YPdGa6 (P4/mmm)

This crystal was modelled from LaPdGa6 (P4/mmm) by replacing La by Y.

How was it computed?
Structure relaxed by PBEsol in the program VASP. Relaxed separately: the machine-learned potential SevenNet-l3i5 and r2SCAN (our DFT code).

Computing times, on virtual CPUs of a shared AMD EPYC server
Method | k-points | One run
PBEsol (VASP) | 8×8×5 | not given
r2SCAN (our DFT code) | 8×8×5 | 31 s on 1 CPU
HSE06 (our DFT code) | 7×7×4 | 2.9 min on 4 CPUs
HSEsol (our DFT code) | 7×7×4 | 2.4 min on 4 CPUs
SevenNet-l3i5 | n/a | under 1 s on 1 CPU
One run is the wall time to compute the 8-atom cell from scratch, at fixed geometry with those k-points, plus any analysis of its bands, orbitals and charges, which differs between methods.

A machine-learned potential finds that this structure, once disturbed, distorts and gains at least 6 meV per atom. In a related crystal, the density of states at E_F still moved on a denser k-mesh. The density of states is a broadened average over interpolated bands, and can be 20% or more from the value at the Fermi level itself.

Where are the atoms?
The crystal is tetragonal (P4/mmm). Its primitive cell in fractional coordinates:
a, b, c = 4.274, 4.274, 7.903 Å; α, β, γ = 90°, 90°, 90°
Ga 0.5 0.5 0.1488
Ga 0.5 0.5 0.8512
Ga 0 0.5 0.3262
Ga 0 0.5 0.6738
Ga 0.5 0 0.3262
Ga 0.5 0 0.6738
Pd 0 0 0.5
Y 0 0 0

What does the calculation predict?
Property | Method and value
Formation energy (eV/atom) | PBEsol gives −0.460, SevenNet-l3i5 gives −0.441, r2SCAN gives −0.473
Volume per atom (Å³) | PBEsol gives 18.05, SevenNet-l3i5 gives 19.06, r2SCAN gives 18.29
Bulk modulus (GPa) | r2SCAN gives 89
Density of states at E_F (states/eV per atom) | PBEsol gives 0.27, r2SCAN gives 0.25
Shear modulus (GPa) | r2SCAN gives 13
Debye temperature from elasticity (K) | r2SCAN gives 175

It has no band gap in PBEsol. It has none in HSE06 or HSEsol either.

What is known of its stability?
At 0 K, PBEsol in our DFT code finds no imaginary vibration at the zone centre, though local-orbital PBEsol in the program CP2K finds it unstable, with imaginary vibration at the zone centre (down to 140i cm⁻¹).